Ba8NBi4F (C2/m)

The starting structure is that of Ba4Sb2O (I4/mmm), with O replaced by equal parts of N and F and Sb replaced by Bi in one ordered arrangement.

Method
Quantum ESPRESSO relaxed the cell in LDA, with PseudoDojo 0.4.1 norm-conserving LDA pseudopotentials, cutoffs of 80 Ry for the orbitals and 320 Ry for the density, and Gaussian smearing of 0.02 eV. That geometry also served for the hybrid HSE06@PBE (GPAW). A copy was also relaxed with the machine-learned potential PET-MAD-S 1.6.

Computing times, on virtual CPUs of a shared server
Method | k-points | One run
LDA (Quantum ESPRESSO) | 5×5×3 | 8.3 min on 16 CPUs
HSE06@PBE (GPAW) | 3×3×2 | not given
PET-MAD-S 1.6 | n/a | under 1 s on 1 CPU
One run is the wall time to compute the 14-atom cell from scratch, at fixed geometry with those k-points, plus any analysis of its bands, orbitals and charges, which differs between methods.

A machine-learned potential finds that this structure, once disturbed, distorts and gains at least 8 meV per atom. Spin-orbit coupling is left out of the properties listed below, though the crystal holds Bi.

Structure
The crystal is monoclinic (C2/m). Its primitive cell in extended XYZ format, in Å:
14
Lattice="0 -5.2812 0 2.6221 2.6406 9.0897 -10.513 0 -0.0001" pbc="T T T"
N 0 -2.641 0
F -5.256 -2.641 0
Ba -7.936 0 6.128
Ba 0.045 -2.641 2.961
Ba 0 0 0
Ba -2.512 -2.641 0.005
Ba -2.583 0 5.847
Ba -5.308 -2.641 3.243
Ba -5.256 0 0
Ba -5.379 0 9.085
Bi -7.811 0 2.524
Bi -0.08 -2.641 6.566
Bi -2.707 0 2.46
Bi -5.184 -2.641 6.629

Properties
Property | Method and value
Band gap (eV) | LDA gives 0.25, HSE06@PBE gives 1.04
Formation energy (eV/atom) | LDA gives −1.319, PET-MAD-S 1.6 gives −1.497
Volume per atom (Å³) | LDA gives 36.05, PET-MAD-S 1.6 gives 38.47
Bulk modulus (GPa) | PET-MAD-S 1.6 gives 30

The LDA gap is so narrow that the bands may be crossed or inverted.

Stability
At 0 K, PET-MAD-S 1.6 finds it unstable, with imaginary vibration at the zone centre (down to 142i cm⁻¹).